Crystal record: Fe4Co6MnPd5 (P-1)

This crystal was derived from Fe2Co3Ni3 (C2/m; itself made from Ni3Fe by substitution) by replacing 83.3% of the Ni by Pd in an ordered pattern, then replacing Ni by Mn.

How was it computed?
Our DFT code relaxed the cell in PBEsol, with our DFT code's soft PAW datasets, plane waves to 420 eV, Gaussian smearing of 0.1 eV. That geometry also served for the hybrid HSE06 (our DFT code).

Computing times, on virtual CPUs of a shared AMD EPYC server
Method | k-points | One run
PBEsol (our DFT code) | 7×7×4 | 2.1 min on 4 CPUs
r2SCAN (VASP) | 7×7×4 | not given
HSE06 (our DFT code) | 7×7×4 | 8.1 min on 16 CPUs
One run is the wall time to compute the 16-atom cell from scratch, at fixed geometry with those k-points, plus any analysis of its bands, orbitals and charges, which differs between methods.

The formation energy's elemental references include antiferromagnetic fcc Mn. HSE06 tends to make a metal's bands too wide and its moments too large, so a GGA is often nearer to measurement. The density of states is a broadened average over interpolated bands, and can be 20% or more from the value at the Fermi level itself. The spins were started parallel, and another order may lie lower.

Where are the atoms?
The crystal is triclinic (P-1). Its primitive cell in extended XYZ format, in Å:
16
Lattice="0.0003 5.1953 0.0002 0.3712 2.5975 -4.4722 -8.4439 -1.2993 -0.0394" pbc="T T T"
Fe -4.069 2.599 -1.183
Fe -4.072 5.193 -1.192
Fe -4.004 1.296 -3.329
Fe -4 3.899 -3.319
Co -6.115 2.598 -2.817
Co -6.12 5.193 -2.804
Co 0.186 2.598 -2.236
Co 0.186 5.195 -2.236
Co -1.958 1.298 -1.695
Co -1.952 3.898 -1.707
Pd -6.216 1.303 -0.611
Pd -6.219 3.89 -0.612
Pd 0 1.299 0
Pd -1.857 2.593 -3.9
Pd -1.853 5.201 -3.9
Mn 0 3.896 0

What is known of its stability?
In PBEsol it is unstable against its elements.

What does the calculation predict?
Formation energy (eV/atom): PBEsol gives 0.088
Spin moment per atom (μB): PBEsol gives 1.62, HSE06 gives 1.86
Volume per atom (Å³): PBEsol gives 12.27
Density of states within 0.4 eV of E_F (states/eV per atom): PBEsol gives 1.08, HSE06 gives 0.36

It has no band gap in PBEsol, and the states at the Fermi level are mainly Co d and Fe d. It has none in HSE06 either. The machine-learned potential SevenNet-l3i5 has no result, as it relaxes the crystal to another structure.